Relaxed structures: HfZn2

In HfZn2, every Zn atom was replaced by Ni, Cd or Hg. Each began in the structure of HfZn2, and the atoms and the lattice relaxed within its symmetry.

HfZn2 (Fd-3m), relaxed in vdW-DF-cx (SIESTA):
{"group": "Fd-3m", "origin": 2, "cell": {"a": 7.226}, "sites": [["Hf", "8b", 0.125, 0.125, 0.625], ["Zn", "16c", 0, 0, 0]]}

HfNi2 (Fd-3m), relaxed in vdW-DF-cx (SIESTA):
{"group": "Fd-3m", "origin": 2, "cell": {"a": 6.852}, "sites": [["Hf", "8b", 0.125, 0.125, 0.625], ["Ni", "16c", 0, 0, 0]]}

HfCd2 (Fd-3m), unstable to distortion according to a learned potential, relaxed in PBEsol (VASP):
{"group": "Fd-3m", "origin": 2, "cell": {"a": 7.853}, "sites": [["Cd", "16c", 0, 0, 0], ["Hf", "8b", 0.125, 0.125, 0.625]]}

HfCd2 (Fd-3m), unstable to distortion according to a learned potential, relaxed in r2SCAN (VASP):
{"group": "Fd-3m", "origin": 2, "cell": {"a": 7.919}, "sites": [["Cd", "16c", 0, 0, 0], ["Hf", "8b", 0.125, 0.125, 0.625]]}

HfHg2 (Fd-3m), unstable to distortion according to a learned potential, relaxed in PBEsol (VASP):
{"group": "Fd-3m", "origin": 2, "cell": {"a": 7.943}, "sites": [["Hf", "8b", 0.125, 0.125, 0.625], ["Hg", "16c", 0, 0, 0]]}

HfHg2 (Fd-3m), unstable to distortion according to a learned potential, relaxed in r2SCAN (VASP):
{"group": "Fd-3m", "origin": 2, "cell": {"a": 8.007}, "sites": [["Hf", "8b", 0.125, 0.125, 0.625], ["Hg", "16c", 0, 0, 0]]}

HfNi2 (Fd-3m), held on the lattice of HfZn2, spin-polarized, relaxed in PBEsol (VASP):
{"group": "Fd-3m", "origin": 2, "cell": {"a": 7.231}, "sites": [["Hf", "8b", 0.125, 0.125, 0.625], ["Ni", "16c", 0, 0, 0]]}

HfNi2 (Fd-3m), held on the lattice of HfZn2, spin-polarized, relaxed in r2SCAN (VASP):
{"group": "Fd-3m", "origin": 2, "cell": {"a": 7.277}, "sites": [["Hf", "8b", 0.125, 0.125, 0.625], ["Ni", "16c", 0, 0, 0]]}
